Tetragonal Cu2ZnGeSe4 from first principles

The starting structure is that of CuInSe2 (I-42d), with In replaced by equal parts of Zn and Ge in one ordered arrangement.

GPAW relaxed the cell in PBEsol, with GPAW's PBE PAW data sets, plane waves to 550 eV, Gaussian smearing of 0.02 eV. A copy was also relaxed with the machine-learned potential PET-OMat-S+D3(BJ).

Computing times, on virtual CPUs of a shared server
Method | k-points | One run
PBEsol (GPAW) | 7×7×7 | 7.5 min on 2 CPUs
PET-OMat-S+D3(BJ) | n/a | under 1 s on 1 CPU
One run is the wall time to compute the 8-atom cell from scratch, at fixed geometry with those k-points, plus any analysis of its bands, orbitals and charges, which differs between methods.

The crystal is tetragonal (I-4). Its primitive cell in POSCAR format:
Cu2ZnGeSe4
1.0
2.7859 -2.7859 5.5385
-2.7859 2.7859 5.5385
-2.7859 -2.7859 -5.5385
Cu Zn Ge Se
2 1 1 4
Direct
0 0 0
0.75 0.25 0.5
0.5 0.5 0
0.25 0.75 0.5
0.372 0.368 0.4904
0.8776 0.8816 0.5096
0.632 0.1224 0.004
0.1184 0.628 0.996

Zn has 4 Se at 2.44 Å; Cu has 4 Se at 2.38 to 2.40 Å; Ge has 4 Se at 2.42 Å.

At 0 K, PET-OMat-S+D3(BJ) finds no imaginary vibration in a supercell of 64 atoms.

Formation energy (eV/atom): PBEsol gives −0.345, PET-OMat-S+D3(BJ) gives −0.309
Volume per atom (Å³): PBEsol gives 21.49, PET-OMat-S+D3(BJ) gives 21.61
Bulk modulus (GPa): PET-OMat-S+D3(BJ) gives 66

It has no band gap in PBEsol.

The measured lattice constant a is 5.603 Å (quoted by Rondiya et al., 2021), while PBEsol gives 5.572 Å. The measured lattice constant c is 11.045 Å (quoted by Rondiya et al., 2021), while PBEsol gives 11.077 Å. The measured volume per atom is 21.67 Å³ (quoted by Rondiya et al., 2021), while PBEsol gives 21.49 Å³. The measured band gap is 1.36 eV at 300 K (quoted by Rondiya et al., 2021; on deposited layers), while PBEsol gives 0.00 eV.